Crystal record: SrPbO2 (Pmc21)

SrPbO2 was modelled from PbO (Pca21) by replacing 50% of the Pb by Sr in an ordered pattern.

Method
Structure relaxed by r2SCAN+rVV10 in our DFT code. Also run on that structure: the hybrid HSE06 (our DFT code). Relaxed separately: rVV10 (our DFT code).

Computing times, on virtual CPUs of a shared AMD EPYC server
Method | k-points | One run
r2SCAN+rVV10 (our DFT code) | 5×5×6 | 44 s on 1 CPU
r2SCAN+rVV10 (VASP) | 5×5×6 | not given
rVV10 (our DFT code) | 5×5×6 | 31 s on 1 CPU
r2SCAN (VASP) | 5×5×6 | not given
SCAN+rVV10 (VASP) | 5×5×6 | not given
HSE06 (our DFT code) | 3×3×3 | 42 s on 1 CPU
One run is the wall time to compute the 8-atom cell from scratch, at fixed geometry with those k-points, plus any analysis of its bands, orbitals and charges, which differs between methods. Semilocal runs correct the energies, forces and stresses of HSE06 (our DFT code) for a coarse k-mesh, and a single run's time leaves them out.

Spin-orbit coupling is left out of the properties listed below, though the crystal holds Pb. The HSE06 k-mesh is coarse, which can put its gap about 0.05 eV off.

Structure
data_SrPbO2
_symmetry_space_group_name_H-M 'Pmc21'
_symmetry_Int_Tables_number 26
_cell_length_a 5.039
_cell_length_b 5.348
_cell_length_c 5.174
_cell_angle_alpha 90
_cell_angle_beta 90
_cell_angle_gamma 90
loop_
_atom_site_label
_atom_site_fract_x
_atom_site_fract_y
_atom_site_fract_z
O1 0 0.1566 0.5558
O2 0.5 0.246 0.9764
Sr1 0.5 0.2419 0.4847
Pb1 0 0.7466 0.4832

Sr has 6 O at 2.54 to 2.74 Å; Pb has 4 O at 2.22 to 2.52 Å.

Properties
Band gap (eV): r2SCAN+rVV10 gives 1.72, HSE06 gives 2.14, rVV10 gives 1.13
Formation energy (eV/atom): r2SCAN+rVV10 gives −2.139, rVV10 gives −2.104
Volume per atom (Å³): r2SCAN+rVV10 gives 17.43, rVV10 gives 18.09
Harmonic-mean electron mass (m_e): r2SCAN+rVV10 gives 0.359, HSE06 gives 0.354, rVV10 gives 0.262
Harmonic-mean hole mass (m_e): r2SCAN+rVV10 gives 0.41, HSE06 gives 0.38, rVV10 gives 0.30

In r2SCAN+rVV10 the valence edge is mainly O p and Pb s.

Stability
At 0 K, r2SCAN+rVV10 finds it unstable, with imaginary vibration at the zone centre (down to 118i cm⁻¹).